Orthorhombic Ag3Al5 from first principles

The starting structure is that of Al (Fm-3m), with 3/8 of the Al replaced by Ag in one ordered arrangement.

The geometry is from PBEsol (VASP, 450 eV cutoff) under symmetry constraints. Values from the machine-learned potential PET-OMat-S follow a separate relaxation.

Computing times, on virtual CPUs of a shared server
Method | k-points | One run
PBEsol (VASP) | 13×6×6 | 1.9 min on 1 CPU
PET-OMat-S | n/a | under 1 s on 1 CPU
One run is the wall time to compute the 8-atom cell from scratch, at fixed geometry with those k-points, plus any analysis of its bands, orbitals and charges, which differs between methods.

The density of states is a broadened average over interpolated bands, and can be 20% or more from the value at the Fermi level itself. The k-mesh alone can make changes of about 3% in the density of states, so its trend here is hardly resolved.

data_Ag3Al5
_symmetry_space_group_name_H-M 'Amm2'
_symmetry_Int_Tables_number 38
_cell_length_a 2.899
_cell_length_b 7.977
_cell_length_c 11.241
_cell_angle_alpha 90
_cell_angle_beta 90
_cell_angle_gamma 90
loop_
_atom_site_label
_atom_site_fract_x
_atom_site_fract_y
_atom_site_fract_z
Al1 0.5 0.2472 0.122
Al2 0 0 0.7534
Al3 0 0 0.5038
Al4 0 0 0.2514
Ag1 0 0 0.0061
Ag2 0.5 0.2453 0.3706

Property | Method and value
Formation energy (eV/atom) | PBEsol gives −0.047, PET-OMat-S gives −0.037
Volume per atom (Å³) | PBEsol gives 16.25, PET-OMat-S gives 16.89
Bulk modulus (GPa) | PET-OMat-S gives 79
Density of states at E_F (states/eV per atom) | PBEsol gives 0.34

It has no band gap in PBEsol. The force field EAM disagrees on the bulk modulus, giving 102 GPa.

At 0 K, PET-OMat-S finds no imaginary vibration in a supercell of 16 atoms.